Crystal record: PtInTl (F-43m)

This crystal was derived from PtInAl (F-43m; itself made from PtIn2 by substitution) by replacing Al by Tl.

Method
PBEsol: plane-wave DFT (VASP), gave the structure
PET-OMAD-S: machine-learned potential, relaxed for itself
r2SCAN: meta-GGA DFT (VASP), relaxed for itself
PBE: plane-wave DFT (GPAW), relaxed for itself

Computing times, on virtual CPUs of a shared server
Method | k-points | One run
PBEsol (VASP) | 10×10×10 | not given
PBE (GPAW) | 10×10×10 | 48 s on 2 CPUs
r2SCAN (VASP) | 10×10×10 | not given
PET-OMAD-S | n/a | under 1 s on 1 CPU
One run is the wall time to compute the 3-atom cell from scratch, at fixed geometry with those k-points, plus any analysis of its bands, orbitals and charges, which differs between methods.

The density of states is a broadened average over interpolated bands, and can be 20% or more from the value at the Fermi level itself. The Fermi velocity is from interpolated bands, which at times puts it 10 to 20% too low.

Structure
The crystal is cubic (F-43m). Its primitive cell in POSCAR format:
PtInTl
1.0
0 3.2421 3.2421
3.2421 0 3.2421
3.2421 3.2421 0
Tl In Pt
1 1 1
Direct
0.25 0.25 0.25
0.75 0.75 0.75
0 0 0

Properties
Formation energy (eV/atom): PBEsol gives −0.243, PET-OMAD-S gives −0.235, r2SCAN gives −0.321, PBE gives −0.249
Volume per atom (Å³): PBEsol gives 22.72, PET-OMAD-S gives 22.51, r2SCAN gives 23.21, PBE gives 23.91
Bulk modulus (GPa): PBEsol gives 86, PET-OMAD-S gives 88
Density of states at E_F (states/eV per atom): PBEsol gives 0.45, r2SCAN gives 0.44, PBE gives 0.43
Shear modulus (GPa): PBEsol gives 23, PET-OMAD-S gives 19
Debye temperature from elasticity (K): PBEsol gives 160, PET-OMAD-S gives 147
Highest phonon at Γ (cm⁻¹): PBEsol gives 124, PET-OMAD-S gives 126
Mean Fermi velocity (10⁵ m/s): PBEsol gives 9.1, r2SCAN gives 9.3, PBE gives 9.1

It has no band gap in PBEsol.

Stability
At 0 K, PBEsol finds no imaginary vibration at the zone centre.